Tetragonal Fe2ReO6 from first principles

The starting structure is that of ReRh2O6 (P42/mnm), with Rh replaced by Fe.

Method
VASP relaxed the atoms and the lattice in PBE+U, with PBE PAW potentials (O, Fe_pv, Re), a 520 eV cutoff, Gaussian smearing of 0.05 eV, U = 5.3 eV on Fe d and 5×5×3 k-points along the computed cell's own vectors. r2SCAN was run once at that geometry, with no U, from the same starting spins. The spins are collinear and spin–orbit coupling is left out, so no moment has an orbital part. An atom's moment is the part within a sphere round it, so the atoms' moments needn't add up to the cell's. In a test, such moments on V to Ni lay typically 0.2 to 0.4 μB from measured ordered moments. In a test, a search of spin orders like the one below ended with antiparallel spins for three in four known antiferromagnets, and with parallel ones for seven in eight ferromagnets.

Computing times, on virtual CPUs of a shared server
Method | k-points | Work | Runs | Total CPU time
PBE+U (VASP) | 5×5×3 | 1 cell of 18 atoms, relaxed | 9 | 1.9 h
r2SCAN (VASP) | 5×5×3 | 1 cell of 18 atoms, fixed geometry | 1 | 35 min
A total includes any relaxation, mostly from another method's geometry, and further runs for band edges, spin states, other properties or references, whose cells and meshes can differ.

In a metal, r2SCAN tends to overstate moments. The PBE+U formation energy is against the pure elements, each relaxed by the same method but with no U on Fe. It includes the fitted corrections of Wang et al. (2021) that the Materials Project uses: −0.687 eV for each O and −2.256 eV for each Fe. In a test on known compounds, such values lay typically 0.05 eV per atom from measured enthalpies, and over 0.18 in one case of ten. It doesn't show whether the crystal is stable against other compounds.

Results
Property | Method and value
Net spin moment of the 18-atom cell | PBE+U gives 0.00 μB, r2SCAN gives 0.00 μB
Formation energy | PBE+U gives −1.820 eV/atom
Volume | PBE+U gives 10.97 Å³ per atom

In PBE+U the state given has antiparallel spins that cancel, and no gap or one of under 0.1 eV. Its spins started with sizes of 5 μB on Fe and 1 μB on Re. The crystal was first relaxed from a start with parallel spins, and two other patterns of signs were then tried at that geometry. The lower lay 17 meV per atom of Fe or Re below the first state, so it was relaxed in its turn and is the one given. The first had antiparallel spins that don't cancel, with a net moment of 18.00 μB for this cell. An order that wasn't tried may lie lower. The relaxation kept the symmetry of the atoms and their starting spins. Any distortions of under 0.02 Å were then averaged out.

Structure
The crystal is tetragonal (P42/mnm). Its 18-atom cell in extended XYZ format, in Å:
18
Lattice="4.647 0 0 0 4.647 0 0 0 9.1435" pbc="T T T"
O 1.349 1.349 0
O 3.298 3.298 0
O 0.975 3.672 4.572
O 3.672 0.975 4.572
O 1.416 1.416 3.106
O 3.231 3.231 6.037
O 3.231 3.231 3.106
O 0.907 3.74 7.678
O 0.907 3.74 1.465
O 1.416 1.416 6.037
O 3.74 0.907 1.465
O 3.74 0.907 7.678
Fe 0 0 3.04
Fe 0 0 6.104
Fe 2.323 2.323 7.611
Fe 2.323 2.323 1.532
Re 0 0 0
Re 2.323 2.323 4.572

Spin moments in μB, in the same order of atoms:
PBE+U: −0.12 −0.12 0.12 0.12 −0.02 −0.02 −0.02 0.02 0.02 −0.02 0.02 0.02 4.25 4.25 −4.25 −4.25 0.64 −0.64
r2SCAN: −0.15 −0.15 0.15 0.15 −0.02 −0.02 −0.02 0.02 0.02 −0.02 0.02 0.02 4.03 4.03 −4.03 −4.03 0.65 −0.65